Relaxed structures: Mg2Cd4TeSSe4

Biaxial strain was applied to Mg2Cd4TeSSe4 in the (001) plane. Positive strain is tensile. Indices refer to the conventional cell of the ordered crystal (C2/m). The atoms and the rest of the lattice relaxed, so that the only stress is the imposed one.

Mg2Cd4TeSSe4 (C2/m), relaxed in AM05 (VASP):
{"group": "C2/m", "cell": {"a": 6.904, "b": 11.947, "c": 6.877, "beta": 109.47}, "sites": [["Cd", "8j", 0.2373, 0.1709, 0.2433], ["Mg", "4i", 0.2238, 0, 0.7619], ["S", "2a", 0, 0, 0], ["Se", "4g", 0, 0.3382, 0], ["Se", "4h", 0, 0.1604, 0.5], ["Te", "2d", 0, 0.5, 0.5]]}

Mg2Cd4TeSSe4 (C2/m), relaxed in N12 (VASP):
{"group": "C2/m", "cell": {"a": 6.884, "b": 11.94, "c": 6.855, "beta": 109.38}, "sites": [["Cd", "8j", 0.2371, 0.3288, 0.7433], ["Mg", "4i", 0.2214, 0.5, 0.2628], ["S", "2d", 0, 0.5, 0.5], ["Se", "4g", 0, 0.3415, 0], ["Se", "4h", 0, 0.161, 0.5], ["Te", "2a", 0, 0, 0]]}

Mg2Cd4TeSSe4 (C2/m), relaxed in HSE06 (our DFT code):
{"group": "C2/m", "cell": {"a": 6.936, "b": 12.01, "c": 6.913, "beta": 109.41}, "sites": [["Cd", "8j", 0.2377, 0.1708, 0.2436], ["Mg", "4i", 0.2245, 0, 0.7617], ["S", "2a", 0, 0, 0], ["Se", "4g", 0, 0.338, 0], ["Se", "4h", 0, 0.1595, 0.5], ["Te", "2d", 0, 0.5, 0.5]]}

Mg2Cd4TeSSe4 (C2/m), -0.75% biaxial strain in the (001) plane, relaxed in r2SCAN (our DFT code):
{"group": "C2/m", "cell": {"a": 6.89, "b": 11.929, "c": 6.948, "beta": 109.21}, "sites": [["Cd", "8j", 0.238, 0.3291, 0.7436], ["Mg", "4i", 0.2254, 0.5, 0.2619], ["S", "2d", 0, 0.5, 0.5], ["Se", "4g", 0, 0.3402, 0], ["Se", "4h", 0, 0.1616, 0.5], ["Te", "2a", 0, 0, 0]]}

Mg2Cd4TeSSe4 (C2/m), -0.75% biaxial strain in the (001) plane, relaxed in PBEsol (our DFT code):
{"group": "C2/m", "cell": {"a": 6.832, "b": 11.817, "c": 6.891, "beta": 109.24}, "sites": [["Cd", "8j", 0.2372, 0.3291, 0.7429], ["Mg", "4i", 0.2247, 0.5, 0.2615], ["S", "2d", 0, 0.5, 0.5], ["Se", "4g", 0, 0.3389, 0], ["Se", "4h", 0, 0.1617, 0.5], ["Te", "2a", 0, 0, 0]]}

Mg2Cd4TeSSe4 (C2/m), -0.75% biaxial strain in the (001) plane, relaxed in N12 (VASP):
{"group": "C2/m", "cell": {"a": 6.832, "b": 11.85, "c": 6.887, "beta": 109.14}, "sites": [["Cd", "8j", 0.2371, 0.1712, 0.2432], ["Mg", "4i", 0.222, 0, 0.7626], ["S", "2a", 0, 0, 0], ["Se", "4g", 0, 0.3394, 0], ["Se", "4h", 0, 0.1588, 0.5], ["Te", "2d", 0, 0.5, 0.5]]}

Mg2Cd4TeSSe4 (C2/m), -0.75% biaxial strain in the (001) plane, relaxed in HSE06 (our DFT code):
{"group": "C2/m", "cell": {"a": 6.885, "b": 11.92, "c": 6.942, "beta": 109.18}, "sites": [["Cd", "8j", 0.2377, 0.3292, 0.7435], ["Mg", "4i", 0.225, 0.5, 0.2616], ["S", "2d", 0, 0.5, 0.5], ["Se", "4g", 0, 0.3403, 0], ["Se", "4h", 0, 0.1615, 0.5], ["Te", "2a", 0, 0, 0]]}

Mg2Cd4TeSSe4 (C2/m), -1.5% biaxial strain in the (001) plane, relaxed in r2SCAN (our DFT code):
{"group": "C2/m", "cell": {"a": 6.838, "b": 11.839, "c": 6.978, "beta": 108.98}, "sites": [["Cd", "8j", 0.238, 0.3291, 0.7434], ["Mg", "4i", 0.2258, 0.5, 0.2618], ["S", "2d", 0, 0.5, 0.5], ["Se", "4g", 0, 0.34, 0], ["Se", "4h", 0, 0.1612, 0.5], ["Te", "2a", 0, 0, 0]]}

Mg2Cd4TeSSe4 (C2/m), -1.5% biaxial strain in the (001) plane, relaxed in PBEsol (our DFT code):
{"group": "C2/m", "cell": {"a": 6.781, "b": 11.728, "c": 6.924, "beta": 109.01}, "sites": [["Cd", "8j", 0.2372, 0.3291, 0.7427], ["Mg", "4i", 0.2249, 0.5, 0.2612], ["S", "2d", 0, 0.5, 0.5], ["Se", "4g", 0, 0.3387, 0], ["Se", "4h", 0, 0.1613, 0.5], ["Te", "2a", 0, 0, 0]]}

Mg2Cd4TeSSe4 (C2/m), -1.5% biaxial strain in the (001) plane, relaxed in N12 (VASP):
{"group": "C2/m", "cell": {"a": 6.78, "b": 11.761, "c": 6.92, "beta": 108.9}, "sites": [["Cd", "8j", 0.2371, 0.1713, 0.243], ["Mg", "4i", 0.2225, 0, 0.7624], ["S", "2a", 0, 0, 0], ["Se", "4g", 0, 0.3398, 0], ["Se", "4h", 0, 0.159, 0.5], ["Te", "2d", 0, 0.5, 0.5]]}

Mg2Cd4TeSSe4 (C2/m), -1.5% biaxial strain in the (001) plane, relaxed in HSE06 (our DFT code):
{"group": "C2/m", "cell": {"a": 6.833, "b": 11.83, "c": 6.973, "beta": 108.96}, "sites": [["Cd", "8j", 0.2377, 0.1709, 0.2433], ["Mg", "4i", 0.2255, 0, 0.7615], ["S", "2a", 0, 0, 0], ["Se", "4g", 0, 0.3389, 0], ["Se", "4h", 0, 0.1598, 0.5], ["Te", "2d", 0, 0.5, 0.5]]}

Mg2Cd4TeSSe4 (C2/m), -2.25% biaxial strain in the (001) plane, relaxed in r2SCAN (our DFT code):
{"group": "C2/m", "cell": {"a": 6.786, "b": 11.749, "c": 7.009, "beta": 108.76}, "sites": [["Cd", "8j", 0.238, 0.1709, 0.2432], ["Mg", "4i", 0.2261, 0, 0.7615], ["S", "2a", 0, 0, 0], ["Se", "4g", 0, 0.3391, 0], ["Se", "4h", 0, 0.1601, 0.5], ["Te", "2d", 0, 0.5, 0.5]]}

Mg2Cd4TeSSe4 (C2/m), -2.25% biaxial strain in the (001) plane, relaxed in PBEsol (our DFT code):
{"group": "C2/m", "cell": {"a": 6.729, "b": 11.639, "c": 6.959, "beta": 108.77}, "sites": [["Cd", "8j", 0.2372, 0.171, 0.2424], ["Mg", "4i", 0.2251, 0, 0.761], ["S", "2a", 0, 0, 0], ["Se", "4g", 0, 0.3391, 0], ["Se", "4h", 0, 0.1614, 0.5], ["Te", "2d", 0, 0.5, 0.5]]}

Mg2Cd4TeSSe4 (C2/m), -2.25% biaxial strain in the (001) plane, relaxed in AM05 (VASP):
{"group": "C2/m", "cell": {"a": 6.749, "b": 11.678, "c": 6.978, "beta": 108.78}, "sites": [["Cd", "8j", 0.2373, 0.3289, 0.7426], ["Mg", "4i", 0.2247, 0.5, 0.2613], ["S", "2d", 0, 0.5, 0.5], ["Se", "4g", 0, 0.3392, 0], ["Se", "4h", 0, 0.1607, 0.5], ["Te", "2a", 0, 0, 0]]}

Mg2Cd4TeSSe4 (C2/m), -2.25% biaxial strain in the (001) plane, relaxed in N12 (VASP):
{"group": "C2/m", "cell": {"a": 6.729, "b": 11.671, "c": 6.953, "beta": 108.66}, "sites": [["Cd", "8j", 0.237, 0.1714, 0.2427], ["Mg", "4i", 0.2228, 0, 0.7621], ["S", "2a", 0, 0, 0], ["Se", "4g", 0, 0.3402, 0], ["Se", "4h", 0, 0.1592, 0.5], ["Te", "2d", 0, 0.5, 0.5]]}

Mg2Cd4TeSSe4 (C2/m), -2.25% biaxial strain in the (001) plane, relaxed in HSE06 (our DFT code):
{"group": "C2/m", "cell": {"a": 6.781, "b": 11.74, "c": 7.004, "beta": 108.73}, "sites": [["Cd", "8j", 0.2377, 0.3291, 0.7431], ["Mg", "4i", 0.2258, 0.5, 0.2613], ["S", "2d", 0, 0.5, 0.5], ["Se", "4g", 0, 0.34, 0], ["Se", "4h", 0, 0.1607, 0.5], ["Te", "2a", 0, 0, 0]]}

Mg2Cd4TeSSe4 (C2/m), -2.25% biaxial strain in the (001) plane, other dimensions held, relaxed in r2SCAN (our DFT code):
{"group": "C2/m", "cell": {"a": 6.786, "b": 11.749, "c": 6.902, "beta": 109.02}, "sites": [["Cd", "8j", 0.2379, 0.1711, 0.2431], ["Mg", "4i", 0.2266, 0, 0.7617], ["S", "2a", 0, 0, 0], ["Se", "4g", 0, 0.3396, 0], ["Se", "4h", 0, 0.16, 0.5], ["Te", "2d", 0, 0.5, 0.5]]}

Mg2Cd4TeSSe4 (C2/m), -2.25% biaxial strain in the (001) plane, other dimensions held, relaxed in PBEsol (our DFT code):
{"group": "C2/m", "cell": {"a": 6.729, "b": 11.639, "c": 6.84, "beta": 109.08}, "sites": [["Cd", "8j", 0.2371, 0.1711, 0.2423], ["Mg", "4i", 0.2255, 0, 0.761], ["S", "2a", 0, 0, 0], ["Se", "4g", 0, 0.3397, 0], ["Se", "4h", 0, 0.1613, 0.5], ["Te", "2d", 0, 0.5, 0.5]]}

Mg2Cd4TeSSe4 (C2/m), -2.25% biaxial strain in the (001) plane, other dimensions held, relaxed in N12 (VASP):
{"group": "C2/m", "cell": {"a": 6.729, "b": 11.671, "c": 6.838, "beta": 108.97}, "sites": [["Cd", "8j", 0.237, 0.3284, 0.7426], ["Mg", "4i", 0.2234, 0.5, 0.2623], ["S", "2d", 0, 0.5, 0.5], ["Se", "4g", 0, 0.3409, 0], ["Se", "4h", 0, 0.1592, 0.5], ["Te", "2a", 0, 0, 0]]}

Mg2Cd4TeSSe4 (C2/m), -2.25% biaxial strain in the (001) plane, other dimensions held, relaxed in HSE06 (our DFT code):
{"group": "C2/m", "cell": {"a": 6.781, "b": 11.74, "c": 6.895, "beta": 109.0}, "sites": [["Cd", "8j", 0.2377, 0.3289, 0.743], ["Mg", "4i", 0.2262, 0.5, 0.2615], ["S", "2d", 0, 0.5, 0.5], ["Se", "4g", 0, 0.3401, 0], ["Se", "4h", 0, 0.1602, 0.5], ["Te", "2a", 0, 0, 0]]}
